Magnetic moments of Zr3MnNi2Si6 (Immm)

The starting structure is that of ZrMnSi2 (Immm), with the Mn on one of its sites replaced by Ni.

VASP relaxed the atoms and the lattice in PBE, with PBE PAW potentials (Si, Mn_pv, Ni_pv, Zr_sv), a 520 eV cutoff, Gaussian smearing of 0.1 eV and 5×5×5 k-points along the computed cell's own vectors. The spins are collinear and spin–orbit coupling is left out, so no moment has an orbital part. An atom's moment is the part within a sphere round it, so the atoms' moments needn't add up to the cell's.

Computing times, on virtual CPUs of a shared server
Method | k-points | Work | Runs | Total CPU time
PBE (VASP) | 5×5×5 | 1 cell of 24 atoms, relaxed | 4 | 5.6 h
A total includes any relaxation, mostly from another method's geometry, and further runs for band edges, spin states, other properties or references, whose cells and meshes can differ.

The PBE formation energy is against the pure elements, each relaxed by the same method, and has no fitted corrections. In a test on known compounds, such values lay typically 0.05 eV per atom from measured enthalpies, and over 0.18 in one case of ten. It doesn't show whether the crystal is stable against other compounds.

The crystal is orthorhombic (Immm). Its 24-atom cell in extended XYZ format, in Å:
24
Lattice="-5.1756 0 0 0 7.8013 0 2.5878 -3.9006 -8.5893" pbc="T T T"
Si -1.236 0 0
Si -3.939 0 0
Si -3.91 3.901 0
Si -1.266 3.901 0
Si -2.588 3.901 -5.091
Si 0 0 -3.498
Si 0 3.901 -3.623
Si -2.588 0 -4.967
Si -2.588 6.628 -2.352
Si 0 -2.727 -6.237
Si 0 2.727 -6.237
Si -2.588 1.174 -2.352
Mn -2.588 1.93 0
Mn -2.588 5.872 0
Ni 1.294 -1.95 -4.295
Ni -1.294 -1.95 -4.295
Ni 1.294 1.95 -4.295
Ni -1.294 1.95 -4.295
Zr -2.588 -1.895 -6.952
Zr 0 5.796 -1.637
Zr 0 2.006 -1.637
Zr -2.588 1.895 -6.952
Zr 0 0 -6.185
Zr -2.588 3.901 -2.404

Spin moments in μB, in the same order of atoms:
PBE: 0.00 0.00 0.00 0.00 0.00 0.00 0.00 0.00 0.00 0.00 0.00 0.00 0.00 0.00 0.00 0.00 0.00 0.00 0.00 0.00 0.00 0.00 0.00 0.00

Net spin moment of the 24-atom cell: PBE gives 0.00 μB
Formation energy: PBE gives −0.726 eV/atom
Volume: PBE gives 14.45 Å³ per atom

In PBE the state given has no atom with a moment of 0.1 μB or more, and no gap or one of under 0.1 eV. Its spins started with sizes of 4 μB on Mn and 1.5 μB on Ni. The crystal was first relaxed from a start with parallel spins, and two other patterns of signs were then tried at that geometry. Both ended with much the same moments as the first. An order that wasn't tried may lie lower. The relaxation kept the symmetry of the atoms and their starting spins. Any distortions of under 0.02 Å were then averaged out.